Magnetic moments of Be6Ni7Ge2 (Fd-3m)

The starting structure is that of Ni7Zn6Ge2 (Fd-3m), with Zn replaced by Be.

Method
VASP relaxed the atoms and the lattice in PBE, with PBE PAW potentials (Be, Ni_pv, Ge_d), a 520 eV cutoff, Gaussian smearing of 0.1 eV and 4×4×4 k-points along the computed cell's own vectors. The spins are collinear and spin–orbit coupling is left out, so no moment has an orbital part. An atom's moment is the part within a sphere round it, so the atoms' moments needn't add up to the cell's.

Computing times, on virtual CPUs of a shared Intel Xeon server
Method | k-points | Work | Runs | Total CPU time
PBE (VASP) | 4×4×4 | 1 cell of 30 atoms, relaxed | 4 | 2.8 h
A total includes any relaxation, mostly from another method's geometry, and further runs for band edges, spin states, other properties or references, whose cells and meshes can differ.

The PBE formation energy is against the pure elements, each relaxed by the same method, and has no fitted corrections. In a test on known compounds, such values lay typically 0.05 eV per atom from measured enthalpies, and over 0.18 in one case of ten. It doesn't show whether the crystal is stable against other compounds.

Structure
The crystal is cubic, Fd-3m (No. 227, origin choice 1), with a = 10.673 Å. These and the sites are of the conventional cell, and the computed one has 30 atoms.

Element | Site | Position | Spin moment in PBE (μB)
Be | 32e | 0.1246, 0.1246, 0.3754 | 0.00
Be | 16c | 0.1250, 0.1250, 0.1250 | 0.00
Ni | 48f | 0, 0, 0.2399 | 0.00
Ni | 8a | 0, 0, 0 | 0.00
Ge | 16d | 0.1250, 0.1250, 0.6250 | 0.00

Results
Net spin moment of the 30-atom cell: PBE gives 0.00 μB
Formation energy: PBE gives −0.367 eV/atom
Volume: PBE gives 10.13 Å³ per atom

In PBE the state given has no atom with a moment of 0.1 μB or more, and no gap or one of under 0.1 eV. Its spins started with sizes of 1.5 μB on Ni. The crystal was first relaxed from a start with parallel spins, and two other patterns of signs were then tried at that geometry. Both ended with much the same moments as the first. An order that wasn't tried may lie lower. The relaxation kept the symmetry of the atoms and their starting spins. Any distortions of under 0.02 Å were then averaged out.